Relaxed structures: Y5TeSe5

Films of Y5TeSe5 were cut with (010) or (100) faces. Each has the bulk's composition, and bare surfaces. Indices refer to the conventional cell of the ordered crystal (C2/m). The in-plane lattice was held at the bulk's, and all atoms relaxed.

Y5TeSe5 (C2/m), relaxed in PBEsol:
{"group": "C2/m", "cell": {"a": 12.783, "b": 5.76, "c": 8.12, "beta": 107.98}, "sites": [["Se", "2d", 0, 0.5, 0.5], ["Se", "4i", 0.159, 0, 0.336], ["Se", "4i", 0.1703, 0, 0.8366], ["Te", "2b", 0, 0.5, 0], ["Y", "2a", 0, 0, 0], ["Y", "4i", 0.1679, 0.5, 0.8178], ["Y", "4i", 0.1704, 0.5, 0.3485]]}

The (010) surface of Y5TeSe5 (C2/m), 8.6 Å film, relaxed in r2SCAN:
33
Lattice="8.2401 -0.0072 0 -4.0154 12.3468 0 0 0 18.7602" pbc="T T F"
Te 0 0 6.044
Se 4.12 -0.004 6.221
Se -0.048 4.026 6.424
Se 4.191 4.086 6.395
Se 0.034 8.254 6.395
Se 4.272 8.314 6.424
Y -2.008 6.173 6.536
Y 6.118 2.046 6.67
Y 2.13 2.145 6.663
Y 2.094 10.195 6.663
Y -1.894 10.293 6.67
Y 0 0 9.38
Se 2.11 1.979 9.38
Se 6.203 2.057 9.38
Y 0.151 4.135 9.38
Y 4.039 4.106 9.38
Te -2.008 6.173 9.38
Se 2.112 6.17 9.38
Y 0.186 8.233 9.38
Y 4.073 8.205 9.38
Se -1.978 10.282 9.38
Se 2.115 10.36 9.38
Y 6.118 2.046 12.09
Y 2.13 2.145 12.097
Y 2.094 10.195 12.097
Y -1.894 10.293 12.09
Y -2.008 6.173 12.225
Se -0.048 4.026 12.336
Se 4.272 8.314 12.336
Se 4.191 4.086 12.366
Se 0.034 8.254 12.366
Se 4.12 -0.004 12.539
Te 0 0 12.716

The (010) surface of Y5TeSe5 (C2/m), 8.6 Å film, relaxed in PBEsol:
33
Lattice="8.1204 0.0005 0 -3.9457 12.1586 0 0 0 18.7602" pbc="T T F"
Te 0 0 6.096
Se 4.06 0 6.263
Se 4.107 4.066 6.424
Se 0.067 8.094 6.424
Se -0.025 3.985 6.453
Se 4.2 8.175 6.453
Y -1.973 6.079 6.56
Y 6.024 2.043 6.697
Y 2.107 2.105 6.691
Y -1.85 10.116 6.697
Y 2.067 10.055 6.691
Y 0 0 9.38
Se 2.116 1.911 9.38
Se 6.095 2.015 9.38
Y 0.159 4.04 9.38
Y 3.987 4.04 9.38
Te -1.973 6.079 9.38
Se 2.087 6.08 9.38
Y 0.187 8.119 9.38
Y 4.016 8.119 9.38
Se -1.92 10.144 9.38
Se 2.059 10.248 9.38
Y 6.024 2.043 12.064
Y 2.107 2.105 12.069
Y -1.85 10.116 12.064
Y 2.067 10.055 12.069
Y -1.973 6.079 12.2
Se -0.025 3.985 12.307
Se 4.107 4.066 12.336
Se 0.067 8.094 12.336
Se 4.2 8.175 12.307
Se 4.06 0 12.498
Te 0 0 12.664

The (100) surface of Y5TeSe5 (C2/m), 12.2 Å film, relaxed in r2SCAN:
22
Lattice="5.8304 0 0 0 8.2401 0 0 0 23.2247" pbc="T T F"
Se 2.915 0.072 6.327
Se 2.915 4.221 6.334
Y 0 0.384 6.591
Y 0 3.889 6.601
Y 2.915 6.267 8.263
Te 0 6.271 8.452
Se 0 2.126 8.696
Se 2.915 0.051 10.504
Y 0 4.116 10.622
Se 2.915 4.267 10.579
Y 0 0.166 10.685
Y 2.915 2.067 12.54
Se 0 6.207 12.646
Y 2.915 6.357 12.602
Se 0 2.182 12.72
Se 2.915 0.107 14.528
Te 2.915 4.202 14.773
Y 0 4.207 14.961
Y 2.915 1.849 16.634
Y 2.915 6.584 16.624
Se 0 2.161 16.898
Se 0 6.253 16.891

The (100) surface of Y5TeSe5 (C2/m), 12.2 Å film, relaxed in PBEsol:
22
Lattice="5.7599 0 0 0 8.1204 0 0 0 23.2247" pbc="T T F"
Se 2.88 0.102 6.411
Se 2.88 4.116 6.421
Y 0 0.337 6.7
Y 0 3.867 6.707
Y 2.88 6.167 8.35
Te 0 6.175 8.52
Se 0 2.096 8.742
Se 2.88 0.08 10.481
Se 2.88 4.174 10.558
Y 0 0.152 10.719
Y 0 4.065 10.673
Y 2.88 2.049 12.506
Y 2.88 6.256 12.552
Se 0 2.121 12.744
Se 0 6.147 12.666
Se 2.88 0.105 14.483
Te 2.88 4.147 14.704
Y 0 4.154 14.875
Y 2.88 1.863 16.525
Y 2.88 6.454 16.517
Se 0 2.099 16.814
Se 0 6.205 16.804
